Relaxed structures: Li2NiAlO4

Biaxial strain was applied to Li2NiAlO4 in the (001) plane. Positive strain is tensile. Indices refer to the conventional cell of the ordered crystal (C2/m). The atoms and the rest of the lattice relaxed, so that the only stress is the imposed one.

Li2NiAlO4 (C2/m), -0.75% biaxial strain in the (001) plane, spin-polarized, relaxed in PBEsol (Quantum ESPRESSO):
{"group": "C2/m", "cell": {"a": 9.547, "b": 2.821, "c": 4.871, "beta": 99.96}, "sites": [["Al", "2b", 0, 0.5, 0], ["Li", "4i", 0.2424, 0.5, 0.741], ["Ni", "2c", 0, 0, 0.5], ["O", "4i", 0.1092, 0, 0.873], ["O", "4i", 0.1119, 0.5, 0.3608]]}

Li2NiAlO4 (C2/m), +0.75% biaxial strain in the (001) plane, spin-polarized, relaxed in PBEsol (Quantum ESPRESSO):
{"group": "C2/m", "cell": {"a": 9.691, "b": 2.864, "c": 4.836, "beta": 100.7}, "sites": [["Al", "2b", 0, 0.5, 0], ["Li", "4i", 0.2428, 0.5, 0.7409], ["Ni", "2c", 0, 0, 0.5], ["O", "4i", 0.1078, 0, 0.874], ["O", "4i", 0.1111, 0.5, 0.3632]]}

Li2NiAlO4 (C2/m), +1.5% biaxial strain in the (001) plane, other dimensions held, spin-polarized, relaxed in PBEsol (Quantum ESPRESSO):
{"group": "C2/m", "cell": {"a": 9.763, "b": 2.885, "c": 4.855, "beta": 100.48}, "sites": [["Al", "2b", 0, 0.5, 0], ["Li", "4i", 0.2424, 0.5, 0.7402], ["Ni", "2c", 0, 0, 0.5], ["O", "4i", 0.1068, 0, 0.8728], ["O", "4i", 0.1101, 0.5, 0.3623]]}
